Relaxed structures: Hf2ZrCN

The amount of B in Hf2ZrCN was varied, by putting it in place of one C atom in cells of 35 and 20 atoms. In each cell the atoms and the lattice relaxed.

Hf2ZrCN (R3m), relaxed in r2SCAN+rVV10 (VASP):
{"group": "R3m", "cell": {"a": 3.263, "c": 23.524}, "sites": [["C", "3a", 0, 0, 0.3897], ["Hf", "3a", 0, 0, 0.7758], ["Hf", "3a", 0, 0, 0.9998], ["N", "3a", 0, 0, 0.6111], ["Zr", "3a", 0, 0, 0.2236]]}

B substituting for C in Hf2ZrCN (R3m), 14.3% B, relaxed in PBE (Quantum ESPRESSO):
{"group": "R3", "cell": {"a": 8.709, "c": 23.664}, "sites": [["B", "3a", 0, 0, 0.106], ["C", "9b", 0.0461, 0.2364, 0.7707], ["C", "9b", 0.1432, 0.7135, 0.1041], ["Hf", "3a", 0, 0, 0.4896], ["Hf", "3a", 0, 0, 0.7139], ["Hf", "9b", 0.0475, 0.238, 0.3807], ["Hf", "9b", 0.0489, 0.2448, 0.1573], ["Hf", "9b", 0.1416, 0.7131, 0.4892], ["Hf", "9b", 0.142, 0.7151, 0.7135], ["N", "3a", 0, 0, 0.3249], ["N", "9b", 0.0478, 0.239, 0.991], ["N", "9b", 0.1431, 0.7148, 0.3247], ["Zr", "3a", 0, 0, 0.9384], ["Zr", "9b", 0.0491, 0.2382, 0.6049], ["Zr", "9b", 0.1424, 0.7142, 0.9395]]}

B substituting for C in Hf2ZrCN (R3m), 25% B, relaxed in PBE (Quantum ESPRESSO):
{"group": "R3m", "cell": {"a": 6.596, "c": 23.702}, "sites": [["B", "3a", 0, 0, 0.8912], ["C", "9b", 0.0001, 0.5, 0.8898], ["Hf", "3a", 0, 0, 0.2739], ["Hf", "3a", 0, 0, 0.4996], ["Hf", "9b", 0.0073, 0.5037, 0.276], ["Hf", "9b", 0.1676, 0.3351, 0.8325], ["N", "3a", 0, 0, 0.1102], ["N", "9b", 0.0012, 0.5006, 0.1102], ["Zr", "3a", 0, 0, 0.7253], ["Zr", "9b", 0.1672, 0.3344, 0.058]]}

B substituting for C in Hf2ZrCN (R3m), 25% B, relaxed in r2SCAN+rVV10 (VASP):
{"group": "R3m", "cell": {"a": 6.555, "c": 23.61}, "sites": [["B", "3a", 0, 0, 0.8911], ["C", "9b", 0.0001, 0.5, 0.8895], ["Hf", "3a", 0, 0, 0.274], ["Hf", "3a", 0, 0, 0.4996], ["Hf", "9b", 0.0074, 0.5037, 0.2762], ["Hf", "9b", 0.1674, 0.3348, 0.8326], ["N", "3a", 0, 0, 0.1108], ["N", "9b", 0.0016, 0.5008, 0.1108], ["Zr", "3a", 0, 0, 0.7247], ["Zr", "9b", 0.1671, 0.3341, 0.0574]]}
